Nb9Co4Ge (I4/mcm)

The starting structure is Materials Project mp-505764.

Method
VASP relaxed the atoms and the lattice in PBE, with PBE PAW potentials (Co, Ge_d, Nb_pv), a 520 eV cutoff, Gaussian smearing of 0.1 eV and 6×6×6 k-points along the computed cell's own vectors. The spins are collinear and spin–orbit coupling is left out, so no moment has an orbital part. An atom's moment is the part within a sphere round it, so the atoms' moments needn't add up to the cell's.

Computing times, on virtual CPUs of a shared Intel Xeon server
Method | k-points | Work | Runs | Total CPU time
PBE (VASP) | 6×6×6 | 1 cell of 28 atoms, relaxed | 4 | 14 h
A total includes any relaxation, mostly from another method's geometry, and further runs for band edges, spin states, other properties or references, whose cells and meshes can differ.

The PBE formation energy is against the pure elements, each relaxed by the same method, and has no fitted corrections. In a test on known compounds, such values lay typically 0.05 eV per atom from measured enthalpies, and over 0.18 in one case of ten. It doesn't show whether the crystal is stable against other compounds.

Results
Property | Method and value
Net spin moment of the 28-atom cell | PBE gives 0.00 μB
Formation energy | PBE gives −0.185 eV/atom
Volume | PBE gives 15.77 Å³ per atom

In PBE the state given has no atom with a moment of 0.1 μB or more, and no gap or one of under 0.1 eV. Its spins started with sizes of 2.5 μB on Co. The crystal was first relaxed from a start with parallel spins, and two other patterns of signs were then tried at that geometry. Both ended with much the same moments as the first. An order that wasn't tried may lie lower. The relaxation kept the symmetry of the atoms and their starting spins. Any distortions of under 0.02 Å were then averaged out.

Structure
The crystal is tetragonal, I4/mcm (No. 140), with a = 13.207 Å, c = 5.062 Å. These and the sites are of the conventional cell, and the computed one has 28 atoms.

Element | Site | Position | Spin moment in PBE (μB)
Co | 8h | 0.1328, 0.3672, 0 | 0.00
Co | 8e | 1/4, 1/4, 1/4 | 0.00
Ge | 4a | 0, 0, 1/4 | 0.00
Nb | 16k | 0.2945, 0.0693, 0 | 0.00
Nb | 16k | 0.0871, 0.1659, 0 | 0.00
Nb | 4b | 0, 1/2, 1/4 | 0.00